Ag2CuNiIn4 (P-6m2)

This crystal was modelled from PdCuIn2 (P-6m2; itself made from Cu by substitution) by replacing Pd by Ag, then making a 1 + 1 superlattice of Cu and Ni (0001) planes.

How was it computed?
r2SCAN: meta-GGA DFT (our DFT code), gave the structure
HSE06: hybrid DFT (our DFT code), relaxed for itself
PBEsol: plane-wave DFT (our DFT code), relaxed for itself

Computing times, on virtual CPUs of a shared AMD EPYC server
Method | k-points | One run
r2SCAN (our DFT code) | 14×14×2 | 77 s on 1 CPU
r2SCAN (VASP) | 14×14×2 | not given
PBEsol (our DFT code) | 14×14×2 | 52 s on 1 CPU
r2SCAN (our DFT code, second run) | 14×14×2 | 99 s on 2 CPUs
HSE06 (our DFT code) | 13×13×2 | 55 s on 8 CPUs
HSE12 (our DFT code) | 13×13×2 | 66 s on 8 CPUs
PBEsol+DMFT (w2dynamics) | 14×14×2 | not given
One run is the wall time to compute the 8-atom cell from scratch, at fixed geometry with those k-points, plus any analysis of its bands, orbitals and charges, which differs between methods. DMFT's k-points and times are for primitive cells, which can have fewer atoms, and one run covers its bands and all the iterations of its loop.

A machine-learned potential finds that this structure, once disturbed, distorts and gains at least 37 meV per atom. The properties listed below are for a state with no moment on Ni. HSE06 tends to make a metal's bands too wide and its moments too large, so a GGA is often nearer to measurement. The density of states is a broadened average over interpolated bands, and can be 20% or more from the value at the Fermi level itself. A review of the runs doubts the density of states from HSE06 (our DFT code) and HSE12 (our DFT code), as the k-mesh, or the interpolation on it, may be too coarse.

Where are the atoms?
data_Ag2CuNiIn4
_symmetry_space_group_name_H-M 'P-6m2'
_symmetry_Int_Tables_number 187
_cell_length_a 3.165
_cell_length_b 3.165
_cell_length_c 17.303
_cell_angle_alpha 90
_cell_angle_beta 90
_cell_angle_gamma 120
loop_
_atom_site_label
_atom_site_fract_x
_atom_site_fract_y
_atom_site_fract_z
Ni1 0.6667 0.3333 0
Cu1 0.6667 0.3333 0.5
Ag1 0.3333 0.6667 0.2461
In1 0 0 0.1101
In2 0 0 0.3823

What does the calculation predict?
Method | Formation energy (eV/atom) | Volume per atom (Å³) | Density of states within 0.4 eV of E_F (states/eV per atom)
r2SCAN | 0.078 | 18.76 | 0.40
HSE06 | 0.032 | 19.05 | 0.31
PBEsol | 0.071 | 18.24 | 0.41

It has no band gap in r2SCAN. It has none in HSE06 or HSE12 either. Dynamical mean-field theory (PBEsol+DMFT in w2dynamics; U = 8.5 eV and J = 0.93 eV on Ni d) describes the paramagnet at 600 K. Such results depend on U and J. The paramagnet is a Fermi liquid. It has a mass enhancement of 1.2 and no large unscreened d moment.

What is known of its stability?
At 0 K, the machine-learned potential MACE-MPA-0 finds it unstable, with imaginary vibration in a supercell of 32 atoms (down to 65i cm⁻¹). In r2SCAN it is unstable against its elements.